Relaxed structures: MgSiN2

In MgSiN2, one Si atom in 9 was replaced by Al or Sb. All runs used one cell of 36 atoms, in which the atoms and the lattice relaxed.

Al substituting for Si in MgSiN2 (P3m1), 1 in 9, spin-polarized, relaxed in PBEsol (VASP):
{"group": "R3m", "cell": {"a": 9.257, "c": 15.889}, "sites": [["Al", "3a", 0, 0, 0.5487], ["Mg", "9b", 0.1093, 0.5547, 0.056], ["Mg", "9b", 0.1098, 0.5549, 0.3912], ["Mg", "9b", 0.1108, 0.5554, 0.725], ["N", "3a", 0, 0, 0.1095], ["N", "3a", 0, 0, 0.4364], ["N", "3a", 0, 0, 0.7753], ["N", "9b", 0.0968, 0.5484, 0.257], ["N", "9b", 0.1094, 0.5547, 0.9211], ["N", "9b", 0.111, 0.222, 0.9214], ["N", "18c", 0.0002, 0.3329, 0.4431], ["Si", "3a", 0, 0, 0.2135], ["Si", "3a", 0, 0, 0.8794], ["Si", "18c", 0.0034, 0.3346, 0.5473]]}

Sb substituting for Si in MgSiN2 (P3m1), 1 in 9, spin-polarized, relaxed in PBEsol (VASP):
{"group": "R3m", "cell": {"a": 9.426, "c": 15.826}, "sites": [["Mg", "9b", 0.1048, 0.5524, 0.0558], ["Mg", "9b", 0.1066, 0.5533, 0.3941], ["Mg", "9b", 0.111, 0.5555, 0.7268], ["N", "3a", 0, 0, 0.1087], ["N", "3a", 0, 0, 0.4293], ["N", "3a", 0, 0, 0.7736], ["N", "9b", 0.0693, 0.5346, 0.2596], ["N", "9b", 0.11, 0.555, 0.9207], ["N", "9b", 0.1111, 0.2222, 0.9206], ["N", "18c", 0.0017, 0.3347, 0.1091], ["Sb", "3a", 0, 0, 0.551], ["Si", "3a", 0, 0, 0.2131], ["Si", "3a", 0, 0, 0.8785], ["Si", "18c", 0.0034, 0.3285, 0.8798]]}
